Relaxed structures: BaSi2

In BaSi2, one Ba atom in 8 was replaced by Sr or La. All runs used one cell of 24 atoms, in which the atoms and the lattice relaxed.

BaSi2 (R-3m), relaxed in PBEsol (GPAW):
{"group": "R-3m", "cell": {"a": 4.008, "c": 33.393}, "sites": [["Ba", "6c", 0, 0, 0.0784], ["Si", "6c", 0, 0, 0.18], ["Si", "6c", 0, 0, 0.3429]]}

BaSi2 (R-3m), relaxed in mBEEF (VASP):
{"group": "R-3m", "cell": {"a": 4.004, "c": 34.038}, "sites": [["Ba", "6c", 0, 0, 0.0795], ["Si", "6c", 0, 0, 0.1795], ["Si", "6c", 0, 0, 0.3439]]}

Sr substituting for Ba in BaSi2 (R-3m), 1 in 8, relaxed in r2SCAN (VASP):
{"group": "R3m", "cell": {"a": 8.033, "c": 33.751}, "sites": [["Ba", "3a", 0, 0, 0.0795], ["Ba", "9b", 0.0024, 0.5012, 0.0789], ["Ba", "9b", 0.1667, 0.3334, 0.2546], ["Si", "3a", 0, 0, 0.18], ["Si", "3a", 0, 0, 0.3407], ["Si", "3a", 0, 0, 0.6571], ["Si", "3a", 0, 0, 0.82], ["Si", "9b", 0.0049, 0.5025, 0.6553], ["Si", "9b", 0.1668, 0.3335, 0.6772], ["Si", "9b", 0.167, 0.3339, 0.1543], ["Si", "9b", 0.1683, 0.3366, 0.514], ["Sr", "3a", 0, 0, 0.9194]]}

Sr substituting for Ba in BaSi2 (R-3m), 1 in 8, relaxed in PBEsol (GPAW):
{"group": "R3m", "cell": {"a": 7.995, "c": 33.215}, "sites": [["Ba", "3a", 0, 0, 0.579], ["Ba", "9b", 0.0028, 0.5014, 0.5784], ["Ba", "9b", 0.1667, 0.3334, 0.7551], ["Si", "3a", 0, 0, 0.1575], ["Si", "3a", 0, 0, 0.3196], ["Si", "3a", 0, 0, 0.6802], ["Si", "3a", 0, 0, 0.8402], ["Si", "9b", 0.0048, 0.5024, 0.1557], ["Si", "9b", 0.1667, 0.3334, 0.1769], ["Si", "9b", 0.1671, 0.3341, 0.6541], ["Si", "9b", 0.1683, 0.3366, 0.0143], ["Sr", "3a", 0, 0, 0.4202]]}

Sr substituting for Ba in BaSi2 (R-3m), 1 in 8, relaxed in mBEEF (VASP):
{"group": "R3m", "cell": {"a": 7.993, "c": 33.884}, "sites": [["Ba", "3a", 0, 0, 0.4199], ["Ba", "9b", 0.1667, 0.3333, 0.9126], ["Ba", "9b", 0.1676, 0.3352, 0.7538], ["Si", "3a", 0, 0, 0.1586], ["Si", "3a", 0, 0, 0.3201], ["Si", "3a", 0, 0, 0.68], ["Si", "3a", 0, 0, 0.8435], ["Si", "9b", 0.0002, 0.5001, 0.1555], ["Si", "9b", 0.0006, 0.5003, 0.6788], ["Si", "9b", 0.003, 0.5015, 0.3196], ["Si", "9b", 0.1691, 0.3382, 0.1784], ["Sr", "3a", 0, 0, 0.5815]]}

La substituting for Ba in BaSi2 (R-3m), 1 in 8, relaxed in r2SCAN (VASP):
{"group": "R3m", "cell": {"a": 8.039, "c": 33.375}, "sites": [["Ba", "3a", 0, 0, 0.5791], ["Ba", "9b", 0.0007, 0.5003, 0.5785], ["Ba", "9b", 0.1669, 0.3338, 0.7547], ["La", "3a", 0, 0, 0.4215], ["Si", "3a", 0, 0, 0.1572], ["Si", "3a", 0, 0, 0.3216], ["Si", "3a", 0, 0, 0.6805], ["Si", "3a", 0, 0, 0.8398], ["Si", "9b", 0.0058, 0.5029, 0.155], ["Si", "9b", 0.1671, 0.3342, 0.6543], ["Si", "9b", 0.1676, 0.3352, 0.1758], ["Si", "9b", 0.1689, 0.3378, 0.0151]]}

La substituting for Ba in BaSi2 (R-3m), 1 in 8, relaxed in PBEsol (GPAW):
{"group": "R3m", "cell": {"a": 8.0, "c": 32.836}, "sites": [["Ba", "3a", 0, 0, 0.5785], ["Ba", "9b", 0.0002, 0.5001, 0.5782], ["Ba", "9b", 0.167, 0.3341, 0.755], ["La", "3a", 0, 0, 0.4223], ["Si", "3a", 0, 0, 0.1576], ["Si", "3a", 0, 0, 0.3215], ["Si", "3a", 0, 0, 0.6806], ["Si", "3a", 0, 0, 0.8398], ["Si", "9b", 0.0049, 0.5024, 0.1552], ["Si", "9b", 0.1673, 0.3345, 0.654], ["Si", "9b", 0.1676, 0.3352, 0.1753], ["Si", "9b", 0.1689, 0.3379, 0.0155]]}

La substituting for Ba in BaSi2 (R-3m), 1 in 8, relaxed in mBEEF (VASP):
{"group": "R3m", "cell": {"a": 7.994, "c": 33.43}, "sites": [["Ba", "3a", 0, 0, 0.9205], ["Ba", "9b", 0.0003, 0.5002, 0.0789], ["Ba", "9b", 0.1671, 0.3341, 0.2546], ["La", "3a", 0, 0, 0.079], ["Si", "3a", 0, 0, 0.1781], ["Si", "3a", 0, 0, 0.3431], ["Si", "3a", 0, 0, 0.6601], ["Si", "3a", 0, 0, 0.8197], ["Si", "9b", 0.001, 0.5005, 0.1787], ["Si", "9b", 0.0018, 0.5009, 0.657], ["Si", "9b", 0.0043, 0.5021, 0.8184], ["Si", "9b", 0.1699, 0.3397, 0.6789]]}
